Crystal record: InScN2 (R3m)

This crystal was modelled from GaAlN2 (R3m; itself made from AlN by substitution) by replacing Ga by In, then replacing Al by Sc.

We optimised the atoms and lattice with plane-wave PBEsol in VASP, keeping the symmetry. For comparison we relaxed it with the machine-learned potential PET-MAD-S 1.6+D3(BJ).

Computing times, on virtual CPUs of a shared server
Method | k-points | One run
PBEsol (VASP) | 11×11×11 | 1.7 min on 1 CPU
PET-MAD-S 1.6+D3(BJ) | n/a | under 1 s on 1 CPU
One run is the wall time to compute the 4-atom cell from scratch, at fixed geometry with those k-points, plus any analysis of its bands, orbitals and charges, which differs between methods.

In PBEsol, the valence edge lies off the points of symmetry and was only roughly located, which at times puts the hole mass 10% or more off.

{"space_group": "R3m (No. 160, hexagonal axes)", "abc_angstrom": [3.489, 3.489, 16.884], "angles": [90, 90, 120], "sites": [["N", "3a", 0, 0, 0.371], ["N", "3a", 0, 0, 0.8783], ["Sc", "3a", 0, 0, 0.0014], ["In", "3a", 0, 0, 0.4994]]}

Sc has 4 N at 2.08 to 2.11 Å; In has 4 N at 2.16 to 2.17 Å.

At 0 K, PBEsol finds no imaginary vibration at the zone centre.

Property | PBEsol | PET-MAD-S 1.6+D3(BJ)
Band gap (eV) | 1.26 | n/a
Formation energy (eV/atom) | −0.868 | −1.032
Volume per atom (Å³) | 14.83 | 14.93
Bulk modulus (GPa) | 142 | 138
Harmonic-mean electron mass (m_e) | 0.201 | n/a
Harmonic-mean hole mass (m_e) | 0.93 | n/a
Shear modulus (GPa) | 46 | 48
Debye temperature from elasticity (K) | 402 | 411
Highest TO phonon at Γ (cm⁻¹) | 587 | 585

In PBEsol the gap is indirect; the valence edge is mainly N p; the conduction edge is mainly N s and In s.